LaSc2In3Te6 (Cm)

LaSc2In3Te6 was built from ScInTe2 (R3m) by replacing 33.3% of the Sc by La in an ordered pattern.

Structure relaxed by r2SCAN in our DFT code. Relaxed separately: the hybrid HSE06 (our DFT code) and PBEsol (our DFT code).

Computing times, on virtual CPUs of a shared AMD EPYC server
Method | k-points | One run
r2SCAN (our DFT code) | 5×5×4 | 2.3 min on 2 CPUs
PBEsol (our DFT code) | 5×5×4 | 2.2 min on 1 CPU
r2SCAN+SOC (our DFT code) | 5×5×4 | 2 min on 6 CPUs
TM (VASP) | 5×5×4 | not given
HSE06 (our DFT code) | 5×5×4 | 1.7 min on 8 CPUs
One run is the wall time to compute the 12-atom cell from scratch, at fixed geometry with those k-points, plus any analysis of its bands, orbitals and charges, which differs between methods.

Spin-orbit coupling is left out of the properties listed below, though the crystal holds Te.

data_LaSc2In3Te6
_symmetry_space_group_name_H-M 'Cm'
_symmetry_Int_Tables_number 8
_cell_length_a 7.553
_cell_length_b 13.065
_cell_length_c 8.56
_cell_angle_alpha 90
_cell_angle_beta 107.28
_cell_angle_gamma 90
loop_
_atom_site_label
_atom_site_fract_x
_atom_site_fract_y
_atom_site_fract_z
La1 0.0048 0 0.0167
Sc1 0.4983 0.1664 0.9938
In1 0.1705 0.3374 0.4969
In2 0.1631 0 0.5345
Te1 0.3877 0.3154 0.2082
Te2 0.4349 0 0.2066
Te3 0.577 0 0.7873
Te4 0.1066 0.1751 0.7877

La has 6 Te at 3.17 to 3.25 Å; Sc has 6 Te at 2.96 to 2.99 Å.

Band gap (eV): r2SCAN gives 0.12, HSE06 gives 0.39, PBEsol gives 0.00
Formation energy (eV/atom): r2SCAN gives −1.055, HSE06 gives −1.058, PBEsol gives −0.862
Volume per atom (Å³): r2SCAN gives 33.61, HSE06 gives 33.57, PBEsol gives 31.40
Bulk modulus (GPa): PBEsol gives 33
Harmonic-mean hole mass (m_e): HSE06 gives 0.22
Shear modulus (GPa): PBEsol gives 17

At 0 K, r2SCAN finds no imaginary vibration at the zone centre. Its r2SCAN energy of mixing from ScInTe2 and LaInTe2 in the R3m structure is +12 meV/atom.